Relaxed structures: CaYSe2

Biaxial strain was applied to CaYSe2 in the (0001) plane. Positive strain is tensile. Indices refer to the conventional cell of the ordered crystal (R-3m). On the cubic axes of the simpler crystal in which Ca and Y aren't told apart, (0001) is of the type {111}. The atoms and the rest of the lattice relaxed, so that the only stress is the imposed one.

CaYSe2 (R-3m), relaxed in LDA (VASP):
{"group": "R-3m", "cell": {"a": 4.009, "c": 19.97}, "sites": [["Ca", "3a", 0, 0, 0], ["Se", "6c", 0, 0, 0.2493], ["Y", "3b", 0, 0, 0.5]]}

CaYSe2 (R-3m), relaxed in vdW-DF2 (VASP):
{"group": "R-3m", "cell": {"a": 4.203, "c": 20.902}, "sites": [["Ca", "3a", 0, 0, 0], ["Se", "6c", 0, 0, 0.249], ["Y", "3b", 0, 0, 0.5]]}

CaYSe2 (R-3m), relaxed in LAK (VASP):
{"group": "R-3m", "cell": {"a": 4.138, "c": 20.622}, "sites": [["Ca", "3a", 0, 0, 0], ["Se", "6c", 0, 0, 0.2493], ["Y", "3b", 0, 0, 0.5]]}

CaYSe2 (R-3m), +1.5% biaxial strain in the (0001) plane, relaxed in r2SCAN (VASP):
{"group": "R-3m", "cell": {"a": 4.163, "c": 20.155}, "sites": [["Ca", "3a", 0, 0, 0], ["Se", "6c", 0, 0, 0.2484], ["Y", "3b", 0, 0, 0.5]]}

CaYSe2 (R-3m), +1.5% biaxial strain in the (0001) plane, relaxed in PBEsol (GPAW):
{"group": "R-3m", "cell": {"a": 4.108, "c": 19.91}, "sites": [["Ca", "3a", 0, 0, 0], ["Se", "6c", 0, 0, 0.2485], ["Y", "3b", 0, 0, 0.5]]}

CaYSe2 (R-3m), +1.5% biaxial strain in the (0001) plane, relaxed in LDA (VASP):
{"group": "R-3m", "cell": {"a": 4.069, "c": 19.688}, "sites": [["Ca", "3a", 0, 0, 0], ["Se", "6c", 0, 0, 0.2491], ["Y", "3b", 0, 0, 0.5]]}

CaYSe2 (R-3m), +3% biaxial strain in the (0001) plane, relaxed in r2SCAN (VASP):
{"group": "R-3m", "cell": {"a": 4.224, "c": 19.895}, "sites": [["Ca", "3a", 0, 0, 0], ["Se", "6c", 0, 0, 0.2483], ["Y", "3b", 0, 0, 0.5]]}

CaYSe2 (R-3m), +3% biaxial strain in the (0001) plane, relaxed in PBEsol (GPAW):
{"group": "R-3m", "cell": {"a": 4.168, "c": 19.63}, "sites": [["Ca", "3a", 0, 0, 0], ["Se", "6c", 0, 0, 0.2483], ["Y", "3b", 0, 0, 0.5]]}

CaYSe2 (R-3m), +3% biaxial strain in the (0001) plane, relaxed in LDA (VASP):
{"group": "R-3m", "cell": {"a": 4.129, "c": 19.403}, "sites": [["Ca", "3a", 0, 0, 0], ["Se", "6c", 0, 0, 0.249], ["Y", "3b", 0, 0, 0.5]]}

CaYSe2 (R-3m), +4.5% biaxial strain in the (0001) plane, relaxed in r2SCAN (VASP):
{"group": "R-3m", "cell": {"a": 4.286, "c": 19.637}, "sites": [["Ca", "3a", 0, 0, 0], ["Se", "6c", 0, 0, 0.2481], ["Y", "3b", 0, 0, 0.5]]}

CaYSe2 (R-3m), +4.5% biaxial strain in the (0001) plane, relaxed in PBEsol (GPAW):
{"group": "R-3m", "cell": {"a": 4.229, "c": 19.351}, "sites": [["Ca", "3a", 0, 0, 0], ["Se", "6c", 0, 0, 0.2482], ["Y", "3b", 0, 0, 0.5]]}

CaYSe2 (R-3m), +4.5% biaxial strain in the (0001) plane, relaxed in LDA (VASP):
{"group": "R-3m", "cell": {"a": 4.189, "c": 19.118}, "sites": [["Ca", "3a", 0, 0, 0], ["Se", "6c", 0, 0, 0.2488], ["Y", "3b", 0, 0, 0.5]]}

CaYSe2 (R-3m), +4.5% biaxial strain in the (0001) plane, relaxed in vdW-DF2 (VASP):
{"group": "R-3m", "cell": {"a": 4.393, "c": 20.109}, "sites": [["Ca", "3a", 0, 0, 0], ["Se", "6c", 0, 0, 0.2486], ["Y", "3b", 0, 0, 0.5]]}

CaYSe2 (R-3m), +4.5% biaxial strain in the (0001) plane, relaxed in LAK (VASP):
{"group": "R-3m", "cell": {"a": 4.324, "c": 19.826}, "sites": [["Ca", "3a", 0, 0, 0], ["Se", "6c", 0, 0, 0.2488], ["Y", "3b", 0, 0, 0.5]]}

CaYSe2 (R-3m), +4.5% biaxial strain in the (0001) plane, other dimensions held, relaxed in r2SCAN (VASP):
{"group": "R-3m", "cell": {"a": 4.286, "c": 20.419}, "sites": [["Ca", "3a", 0, 0, 0], ["Se", "6c", 0, 0, 0.2476], ["Y", "3b", 0, 0, 0.5]]}

CaYSe2 (R-3m), +4.5% biaxial strain in the (0001) plane, other dimensions held, relaxed in PBEsol (GPAW):
{"group": "R-3m", "cell": {"a": 4.229, "c": 20.192}, "sites": [["Ca", "3a", 0, 0, 0], ["Se", "6c", 0, 0, 0.2476], ["Y", "3b", 0, 0, 0.5]]}

CaYSe2 (R-3m), +4.5% biaxial strain in the (0001) plane, other dimensions held, relaxed in LDA (VASP):
{"group": "R-3m", "cell": {"a": 4.189, "c": 19.974}, "sites": [["Ca", "3a", 0, 0, 0], ["Se", "6c", 0, 0, 0.2482], ["Y", "3b", 0, 0, 0.5]]}
